Trigonal TaNbC from first principles

The starting structure is that of Ta2C (P-3m1), with half of the Ta replaced by Nb in one ordered arrangement.

Method
Structure relaxed by PBEsol in the program Quantum ESPRESSO. Also run on that structure: r2SCAN (GPAW). Relaxed separately: the machine-learned potential SevenNet-l3i5.

Computing times, on virtual CPUs of a shared server
Method | k-points | One run
PBEsol (Quantum ESPRESSO) | 13×13×7 | 1.8 min on 1 CPU
r2SCAN (GPAW) | 13×13×7 | not given
SevenNet-l3i5 | n/a | under 1 s on 1 CPU
One run is the wall time to compute the 3-atom cell from scratch, at fixed geometry with those k-points, plus any analysis of its bands, orbitals and charges, which differs between methods.

The density of states is a broadened average over interpolated bands, and can be 20% or more from the value at the Fermi level itself. The formation energy's elemental references include diamond-cubic C. The Fermi velocity is from interpolated bands, which at times puts it 10 to 20% too low.

Properties
Property | Method and value
Formation energy (eV/atom) | PBEsol gives −0.611, SevenNet-l3i5 gives −0.582
Volume per atom (Å³) | PBEsol gives 13.70, SevenNet-l3i5 gives 14.19
Bulk modulus (GPa) | SevenNet-l3i5 gives 236
Density of states at E_F (states/eV per atom) | PBEsol gives 0.26, r2SCAN gives 0.24
Mean Fermi velocity (10⁵ m/s) | PBEsol gives 3.1, r2SCAN gives 3.6

It has no band gap in PBEsol, and the states at the Fermi level are mainly Nb d and Ta d. With 17×17×10 k-points in place of 13×13×7, PBEsol gives a mean Fermi velocity of 3.6 × 10⁵ m/s.

Stability
At 0 K, SevenNet-l3i5 finds no imaginary vibration in a supercell of 24 atoms.

Structure
data_TaNbC
_symmetry_space_group_name_H-M 'P3m1'
_symmetry_Int_Tables_number 156
_cell_length_a 3.101
_cell_length_b 3.101
_cell_length_c 4.934
_cell_angle_alpha 90
_cell_angle_beta 90
_cell_angle_gamma 120
loop_
_atom_site_label
_atom_site_fract_x
_atom_site_fract_y
_atom_site_fract_z
C1 0 0 0.9989
Nb1 0.3333 0.6667 0.2522
Ta1 0.6667 0.3333 0.7489